Crystal record: HoNiSn (Pnma)

The starting structure is Materials Project mp-31176.

VASP relaxed the atoms and the lattice in PBE, with PBE PAW potentials (Ni_pv, Sn_d, Ho_3), a 520 eV cutoff, Gaussian smearing of 0.1 eV and 4×6×4 k-points along the computed cell's own vectors. The spins are collinear and spin–orbit coupling is left out, so no moment has an orbital part. An atom's moment is the part within a sphere round it, so the atoms' moments needn't add up to the cell's.

Computing times, on virtual CPUs of a shared server
Method | k-points | Work | Runs | Total CPU time
PBE (VASP) | 4×6×4 | 1 cell of 12 atoms, relaxed | 7 | 9 h
A total includes any relaxation, mostly from another method's geometry, and further runs for band edges, spin states, other properties or references, whose cells and meshes can differ.

The 4f electrons of Ho are frozen in the core, as in Ho³⁺, so no computed moment includes theirs. By Hund's rules the free ion has 10 μB, from spin and orbit together, and a crystal's field can lower that. The PBE formation energy is against the pure elements, each relaxed by the same method, and has no fitted corrections. In a test on known compounds, such values lay typically 0.05 eV per atom from measured enthalpies, and over 0.18 in one case of ten. It doesn't show whether the crystal is stable against other compounds.

Property | Method and value
Net spin moment of the 12-atom cell, without the 4f electrons of Ho | PBE gives 0.00 μB
Formation energy | PBE gives −0.673 eV/atom
Volume | PBE gives 20.16 Å³ per atom

In PBE the state given has no atom with a moment of 0.1 μB or more, and no gap or one of under 0.1 eV. Its spins started with sizes of 1.5 μB on Ni. The crystal was first relaxed from a start with parallel spins, and two other patterns of signs were then tried at that geometry. Both ended with much the same moments as the first. An order that wasn't tried may lie lower. The relaxation kept the symmetry of the atoms and their starting spins. Any distortions of under 0.02 Å were then averaged out.

The crystal is orthorhombic, Pnma (No. 62), with a = 7.096 Å, b = 4.447 Å, c = 7.664 Å. These and the sites are of the conventional cell, and the computed one has 12 atoms.

Element | Site | Position | Spin moment in PBE, without the 4f electrons of Ho (μB)
Ni | 4c | 0.2052, 1/4, 0.9126 | 0.00
Sn | 4c | 0.1860, 3/4, 0.0854 | 0.00
Ho | 4c | 0.4860, 1/4, 0.1990 | 0.00

The measured ordered moment of Ho is 8.5 μB at 1 K (Yakinthos et al., 1994; it includes the orbital moment).